Relaxed structures: C6H8N10O10

Biaxial strain was applied to C6H8N10O10 in the (010) plane. Positive strain is tensile. The atoms and the rest of the lattice relaxed, so that the only stress is the imposed one.

C6H8N10O10 (P-1), -1.6% biaxial strain in the (010) plane, relaxed in HSE06+D3 (VASP):
{"group": "P-1", "cell": {"a": 6.59, "b": 6.834, "c": 8.046, "alpha": 80.84, "beta": 76.36, "gamma": 74.03}, "sites": [["C", "2i", 0.0717, 0.1501, 0.2391], ["C", "2i", 0.2304, 0.2688, 0.208], ["C", "2i", 0.4436, 0.4461, 0.0719], ["H", "2i", 0.2801, 0.1482, 0.6738], ["H", "2i", 0.334, 0.3754, 0.6641], ["H", "2i", 0.4461, 0.1757, 0.7915], ["H", "2i", 0.4745, 0.8182, 0.4219], ["N", "2i", 0.109, 0.7996, 0.6343], ["N", "2i", 0.1297, 0.9705, 0.1616], ["N", "2i", 0.3399, 0.2907, 0.3146], ["N", "2i", 0.396, 0.2204, 0.6775], ["N", "2i", 0.4776, 0.4076, 0.2267], ["O", "2i", 0.0099, 0.8559, 0.1774], ["O", "2i", 0.1486, 0.6314, 0.5784], ["O", "2i", 0.2251, 0.921, 0.5749], ["O", "2i", 0.287, 0.3678, 0.0501], ["O", "2i", 0.3152, 0.9328, 0.0701]]}

C6H8N10O10 (P-1), -1.6% biaxial strain in the (010) plane, relaxed in rVV10 (our DFT code):
{"group": "P-1", "cell": {"a": 6.561, "b": 6.828, "c": 7.997, "alpha": 80.75, "beta": 77.21, "gamma": 73.09}, "sites": [["C", "2i", 0.0703, 0.1505, 0.2378], ["C", "2i", 0.228, 0.2698, 0.2085], ["C", "2i", 0.4433, 0.4473, 0.0721], ["H", "2i", 0.2765, 0.1522, 0.6759], ["H", "2i", 0.3343, 0.38, 0.6655], ["H", "2i", 0.4471, 0.1754, 0.7971], ["H", "2i", 0.4736, 0.8203, 0.4192], ["N", "2i", 0.1086, 0.8036, 0.63], ["N", "2i", 0.13, 0.9697, 0.1563], ["N", "2i", 0.3399, 0.2902, 0.3182], ["N", "2i", 0.3956, 0.2219, 0.6805], ["N", "2i", 0.4795, 0.4075, 0.2298], ["O", "2i", 0.0107, 0.8521, 0.1712], ["O", "2i", 0.1503, 0.6345, 0.5683], ["O", "2i", 0.2217, 0.9304, 0.5702], ["O", "2i", 0.2832, 0.3707, 0.0476], ["O", "2i", 0.3181, 0.9331, 0.061]]}

C6H8N10O10 (P-1), -1.6% biaxial strain in the (010) plane, relaxed in r2SCAN+D3(BJ) (our DFT code):
{"group": "P-1", "cell": {"a": 6.526, "b": 6.799, "c": 8.012, "alpha": 80.19, "beta": 76.73, "gamma": 72.82}, "sites": [["C", "2i", 0.0714, 0.1498, 0.2379], ["C", "2i", 0.2299, 0.2682, 0.2083], ["C", "2i", 0.4436, 0.4466, 0.0721], ["H", "2i", 0.2794, 0.1508, 0.6732], ["H", "2i", 0.3337, 0.3784, 0.6631], ["H", "2i", 0.4434, 0.1755, 0.7961], ["H", "2i", 0.471, 0.8207, 0.418], ["N", "2i", 0.1075, 0.8057, 0.6301], ["N", "2i", 0.13, 0.9712, 0.1558], ["N", "2i", 0.3394, 0.29, 0.3171], ["N", "2i", 0.3961, 0.221, 0.6794], ["N", "2i", 0.4779, 0.4077, 0.2289], ["O", "2i", 0.0103, 0.8566, 0.1709], ["O", "2i", 0.1487, 0.6397, 0.5684], ["O", "2i", 0.2201, 0.931, 0.572], ["O", "2i", 0.2867, 0.3681, 0.0487], ["O", "2i", 0.3159, 0.9356, 0.0609]]}

C6H8N10O10 (P-1), -0.8% biaxial strain in the (010) plane, relaxed in HSE06+D3 (VASP):
{"group": "P-1", "cell": {"a": 6.644, "b": 6.793, "c": 8.111, "alpha": 80.46, "beta": 76.35, "gamma": 74.03}, "sites": [["C", "2i", 0.0722, 0.1505, 0.2397], ["C", "2i", 0.2307, 0.269, 0.2083], ["C", "2i", 0.4439, 0.446, 0.0717], ["H", "2i", 0.285, 0.143, 0.6716], ["H", "2i", 0.3318, 0.3743, 0.6619], ["H", "2i", 0.4475, 0.1751, 0.7886], ["H", "2i", 0.4738, 0.8171, 0.4231], ["N", "2i", 0.1076, 0.7981, 0.6357], ["N", "2i", 0.1287, 0.9702, 0.1631], ["N", "2i", 0.34, 0.2905, 0.3138], ["N", "2i", 0.3973, 0.2189, 0.6754], ["N", "2i", 0.4776, 0.4072, 0.2256], ["O", "2i", 0.008, 0.8572, 0.1772], ["O", "2i", 0.146, 0.629, 0.581], ["O", "2i", 0.2239, 0.9195, 0.5764], ["O", "2i", 0.2877, 0.3679, 0.0509], ["O", "2i", 0.3137, 0.9306, 0.0744]]}

C6H8N10O10 (P-1), -0.8% biaxial strain in the (010) plane, relaxed in rVV10 (our DFT code):
{"group": "P-1", "cell": {"a": 6.614, "b": 6.793, "c": 8.062, "alpha": 80.37, "beta": 77.21, "gamma": 73.11}, "sites": [["C", "2i", 0.0712, 0.1509, 0.2385], ["C", "2i", 0.2288, 0.2699, 0.209], ["C", "2i", 0.4439, 0.4469, 0.0719], ["H", "2i", 0.2814, 0.1466, 0.675], ["H", "2i", 0.3326, 0.3784, 0.6641], ["H", "2i", 0.4497, 0.174, 0.7945], ["H", "2i", 0.4731, 0.8196, 0.4201], ["N", "2i", 0.1071, 0.8021, 0.6314], ["N", "2i", 0.129, 0.97, 0.1577], ["N", "2i", 0.3406, 0.2897, 0.3173], ["N", "2i", 0.3972, 0.2198, 0.6791], ["N", "2i", 0.4801, 0.4068, 0.2286], ["O", "2i", 0.0083, 0.8543, 0.1711], ["O", "2i", 0.1476, 0.632, 0.5711], ["O", "2i", 0.2207, 0.9287, 0.5716], ["O", "2i", 0.2843, 0.3705, 0.0486], ["O", "2i", 0.3164, 0.9315, 0.0648]]}

C6H8N10O10 (P-1), -0.8% biaxial strain in the (010) plane, relaxed in r2SCAN+D3(BJ) (our DFT code):
{"group": "P-1", "cell": {"a": 6.579, "b": 6.765, "c": 8.078, "alpha": 79.76, "beta": 76.73, "gamma": 72.8}, "sites": [["C", "2i", 0.0724, 0.1502, 0.2386], ["C", "2i", 0.2306, 0.2683, 0.2087], ["C", "2i", 0.444, 0.4464, 0.072], ["H", "2i", 0.284, 0.1449, 0.6726], ["H", "2i", 0.3312, 0.3769, 0.661], ["H", "2i", 0.4456, 0.1749, 0.7935], ["H", "2i", 0.4709, 0.8202, 0.4189], ["N", "2i", 0.1059, 0.8043, 0.6315], ["N", "2i", 0.1292, 0.9714, 0.1573], ["N", "2i", 0.3396, 0.2898, 0.3164], ["N", "2i", 0.3973, 0.2191, 0.6778], ["N", "2i", 0.4779, 0.4075, 0.2278], ["O", "2i", 0.0083, 0.8586, 0.1709], ["O", "2i", 0.1459, 0.6374, 0.5711], ["O", "2i", 0.2189, 0.9293, 0.5735], ["O", "2i", 0.2878, 0.368, 0.0495], ["O", "2i", 0.3145, 0.9341, 0.0647]]}

C6H8N10O10 (P-1), +0.8% biaxial strain in the (010) plane, relaxed in HSE06+D3 (VASP):
{"group": "P-1", "cell": {"a": 6.714, "b": 6.752, "c": 8.242, "alpha": 76.36, "beta": 79.53, "gamma": 74.23}, "sites": [["C", "2i", 0.1498, 0.0727, 0.2401], ["C", "2i", 0.2689, 0.2303, 0.2085], ["C", "2i", 0.4458, 0.4437, 0.0715], ["H", "2i", 0.1376, 0.2931, 0.6722], ["H", "2i", 0.1731, 0.4582, 0.7818], ["H", "2i", 0.1837, 0.5269, 0.5729], ["H", "2i", 0.3738, 0.3361, 0.6588], ["N", "2i", 0.0317, 0.8737, 0.8342], ["N", "2i", 0.2032, 0.894, 0.3597], ["N", "2i", 0.2169, 0.4033, 0.6721], ["N", "2i", 0.2911, 0.337, 0.3125], ["N", "2i", 0.4079, 0.4749, 0.224], ["O", "2i", 0.0741, 0.6903, 0.9181], ["O", "2i", 0.0817, 0.7767, 0.4185], ["O", "2i", 0.1425, 0.9957, 0.8227], ["O", "2i", 0.3669, 0.2896, 0.0516], ["O", "2i", 0.3747, 0.8575, 0.411]]}

C6H8N10O10 (P-1), +0.8% biaxial strain in the (010) plane, relaxed in rVV10 (our DFT code):
{"group": "P-1", "cell": {"a": 6.71, "b": 6.72, "c": 8.192, "alpha": 77.2, "beta": 79.39, "gamma": 73.17}, "sites": [["C", "2i", 0.1497, 0.0728, 0.2391], ["C", "2i", 0.2692, 0.2295, 0.2093], ["C", "2i", 0.4467, 0.4439, 0.0717], ["H", "2i", 0.1394, 0.2901, 0.6745], ["H", "2i", 0.1719, 0.4588, 0.7878], ["H", "2i", 0.1804, 0.5281, 0.5762], ["H", "2i", 0.3772, 0.3352, 0.6597], ["N", "2i", 0.0322, 0.8729, 0.8398], ["N", "2i", 0.1989, 0.8955, 0.3647], ["N", "2i", 0.2169, 0.4027, 0.6753], ["N", "2i", 0.2907, 0.338, 0.3164], ["N", "2i", 0.4083, 0.4771, 0.2272], ["O", "2i", 0.0722, 0.7808, 0.4239], ["O", "2i", 0.074, 0.6869, 0.9282], ["O", "2i", 0.1448, 0.9956, 0.8292], ["O", "2i", 0.3686, 0.2874, 0.0493], ["O", "2i", 0.3712, 0.8571, 0.4218]]}

C6H8N10O10 (P-1), +0.8% biaxial strain in the (010) plane, relaxed in r2SCAN+D3(BJ) (our DFT code):
{"group": "P-1", "cell": {"a": 6.684, "b": 6.688, "c": 8.208, "alpha": 78.8, "beta": 76.73, "gamma": 72.88}, "sites": [["C", "2i", 0.0739, 0.1492, 0.2394], ["C", "2i", 0.231, 0.2679, 0.2091], ["C", "2i", 0.4441, 0.4462, 0.0717], ["H", "2i", 0.2913, 0.1388, 0.6727], ["H", "2i", 0.3344, 0.3757, 0.6574], ["H", "2i", 0.4544, 0.1721, 0.7872], ["H", "2i", 0.4704, 0.8206, 0.4224], ["N", "2i", 0.1034, 0.8034, 0.6353], ["N", "2i", 0.1276, 0.9697, 0.1599], ["N", "2i", 0.3376, 0.2905, 0.3152], ["N", "2i", 0.4023, 0.2162, 0.6745], ["N", "2i", 0.4756, 0.4084, 0.2262], ["O", "2i", 0.0053, 0.8594, 0.1711], ["O", "2i", 0.1416, 0.6343, 0.5781], ["O", "2i", 0.2172, 0.9286, 0.5777], ["O", "2i", 0.2902, 0.3666, 0.0505], ["O", "2i", 0.3114, 0.9295, 0.0717]]}

C6H8N10O10 (P-1), +1.6% biaxial strain in the (010) plane, relaxed in HSE06+D3 (VASP):
{"group": "P-1", "cell": {"a": 6.677, "b": 6.805, "c": 8.307, "alpha": 76.36, "beta": 79.03, "gamma": 74.11}, "sites": [["C", "2i", 0.1509, 0.073, 0.2408], ["C", "2i", 0.2699, 0.2302, 0.209], ["C", "2i", 0.4459, 0.4437, 0.0714], ["H", "2i", 0.1323, 0.2973, 0.671], ["H", "2i", 0.1744, 0.4587, 0.779], ["H", "2i", 0.1841, 0.5271, 0.5718], ["H", "2i", 0.3729, 0.3333, 0.6551], ["N", "2i", 0.0312, 0.8745, 0.8329], ["N", "2i", 0.2044, 0.8954, 0.3588], ["N", "2i", 0.2157, 0.404, 0.6699], ["N", "2i", 0.2921, 0.3361, 0.312], ["N", "2i", 0.4084, 0.474, 0.2232], ["O", "2i", 0.075, 0.6919, 0.9146], ["O", "2i", 0.0829, 0.778, 0.4167], ["O", "2i", 0.1406, 0.9968, 0.8228], ["O", "2i", 0.3673, 0.2903, 0.0524], ["O", "2i", 0.3763, 0.86, 0.4099]]}

C6H8N10O10 (P-1), +1.6% biaxial strain in the (010) plane, relaxed in rVV10 (our DFT code):
{"group": "P-1", "cell": {"a": 6.67, "b": 6.774, "c": 8.257, "alpha": 77.2, "beta": 78.97, "gamma": 73.22}, "sites": [["C", "2i", 0.1497, 0.0734, 0.2397], ["C", "2i", 0.2691, 0.2298, 0.2096], ["C", "2i", 0.4465, 0.4442, 0.0716], ["H", "2i", 0.135, 0.2946, 0.6739], ["H", "2i", 0.1717, 0.462, 0.7846], ["H", "2i", 0.1807, 0.5287, 0.5745], ["H", "2i", 0.3765, 0.3351, 0.6573], ["N", "2i", 0.0328, 0.8741, 0.8383], ["N", "2i", 0.1999, 0.8969, 0.3632], ["N", "2i", 0.2156, 0.4048, 0.6734], ["N", "2i", 0.2904, 0.3379, 0.3156], ["N", "2i", 0.4079, 0.4769, 0.2261], ["O", "2i", 0.0733, 0.7817, 0.4222], ["O", "2i", 0.0764, 0.6888, 0.9244], ["O", "2i", 0.1439, 0.9976, 0.8289], ["O", "2i", 0.3684, 0.2883, 0.05], ["O", "2i", 0.3732, 0.8598, 0.419]]}

C6H8N10O10 (P-1), +1.6% biaxial strain in the (010) plane, relaxed in r2SCAN+D3(BJ) (our DFT code):
{"group": "P-1", "cell": {"a": 6.653, "b": 6.737, "c": 8.274, "alpha": 76.73, "beta": 78.39, "gamma": 72.96}, "sites": [["C", "2i", 0.149, 0.0747, 0.24], ["C", "2i", 0.2677, 0.2316, 0.2094], ["C", "2i", 0.446, 0.4443, 0.0716], ["H", "2i", 0.1347, 0.2954, 0.6721], ["H", "2i", 0.1719, 0.4573, 0.784], ["H", "2i", 0.18, 0.5298, 0.576], ["H", "2i", 0.375, 0.3341, 0.6552], ["N", "2i", 0.031, 0.8733, 0.8384], ["N", "2i", 0.1978, 0.898, 0.3631], ["N", "2i", 0.215, 0.4041, 0.6726], ["N", "2i", 0.2904, 0.3374, 0.3144], ["N", "2i", 0.4085, 0.4752, 0.2252], ["O", "2i", 0.0729, 0.6903, 0.9245], ["O", "2i", 0.0729, 0.7835, 0.4204], ["O", "2i", 0.1397, 0.9964, 0.8283], ["O", "2i", 0.3662, 0.2913, 0.0512], ["O", "2i", 0.368, 0.8611, 0.4186]]}

C6H8N10O10 (P-1), +1.6% biaxial strain in the (010) plane, other dimensions held, relaxed in HSE06+D3 (VASP):
{"group": "P-1", "cell": {"a": 6.77, "b": 6.805, "c": 8.308, "alpha": 76.36, "beta": 79.86, "gamma": 73.93}, "sites": [["C", "2i", 0.1539, 0.0765, 0.2401], ["C", "2i", 0.2707, 0.234, 0.2074], ["C", "2i", 0.4458, 0.445, 0.0709], ["H", "2i", 0.1294, 0.2956, 0.6693], ["H", "2i", 0.1722, 0.455, 0.7785], ["H", "2i", 0.1853, 0.5235, 0.5714], ["H", "2i", 0.3678, 0.3261, 0.6581], ["N", "2i", 0.0279, 0.8709, 0.8324], ["N", "2i", 0.2099, 0.8981, 0.3581], ["N", "2i", 0.2133, 0.3999, 0.67], ["N", "2i", 0.2916, 0.3421, 0.3095], ["N", "2i", 0.4072, 0.478, 0.2215], ["O", "2i", 0.0736, 0.688, 0.9143], ["O", "2i", 0.0909, 0.7814, 0.4175], ["O", "2i", 0.1356, 0.9934, 0.8212], ["O", "2i", 0.3682, 0.2911, 0.0522], ["O", "2i", 0.3818, 0.8618, 0.4071]]}

C6H8N10O10 (P-1), +1.6% biaxial strain in the (010) plane, other dimensions held, relaxed in rVV10 (our DFT code):
{"group": "P-1", "cell": {"a": 6.759, "b": 6.774, "c": 8.258, "alpha": 77.21, "beta": 79.8, "gamma": 72.86}, "sites": [["C", "2i", 0.1541, 0.0762, 0.2392], ["C", "2i", 0.2713, 0.2328, 0.2083], ["C", "2i", 0.4467, 0.4452, 0.0711], ["H", "2i", 0.13, 0.2935, 0.6718], ["H", "2i", 0.1706, 0.4558, 0.7849], ["H", "2i", 0.1813, 0.5255, 0.575], ["H", "2i", 0.3708, 0.3253, 0.6593], ["N", "2i", 0.028, 0.8706, 0.8384], ["N", "2i", 0.2054, 0.8995, 0.3635], ["N", "2i", 0.2127, 0.3998, 0.6735], ["N", "2i", 0.291, 0.3431, 0.3133], ["N", "2i", 0.4072, 0.4806, 0.2245], ["O", "2i", 0.0736, 0.6849, 0.9246], ["O", "2i", 0.0807, 0.7857, 0.4233], ["O", "2i", 0.1371, 0.9942, 0.8285], ["O", "2i", 0.3703, 0.2885, 0.05], ["O", "2i", 0.3781, 0.8609, 0.4188]]}

C6H8N10O10 (P-1), +1.6% biaxial strain in the (010) plane, other dimensions held, relaxed in r2SCAN+D3(BJ) (our DFT code):
{"group": "P-1", "cell": {"a": 6.736, "b": 6.738, "c": 8.274, "alpha": 76.73, "beta": 79.28, "gamma": 72.56}, "sites": [["C", "2i", 0.1534, 0.0776, 0.2391], ["C", "2i", 0.2698, 0.2347, 0.2079], ["C", "2i", 0.4462, 0.4453, 0.0711], ["H", "2i", 0.1296, 0.2942, 0.6702], ["H", "2i", 0.171, 0.4509, 0.7844], ["H", "2i", 0.1803, 0.5266, 0.5766], ["H", "2i", 0.3695, 0.3242, 0.6571], ["N", "2i", 0.0264, 0.8699, 0.839], ["N", "2i", 0.2033, 0.9009, 0.3633], ["N", "2i", 0.2122, 0.3989, 0.6729], ["N", "2i", 0.2906, 0.343, 0.3119], ["N", "2i", 0.4073, 0.4792, 0.2235], ["O", "2i", 0.0703, 0.6865, 0.9254], ["O", "2i", 0.0801, 0.788, 0.4215], ["O", "2i", 0.1332, 0.993, 0.8284], ["O", "2i", 0.3683, 0.2914, 0.051], ["O", "2i", 0.373, 0.8627, 0.4187]]}
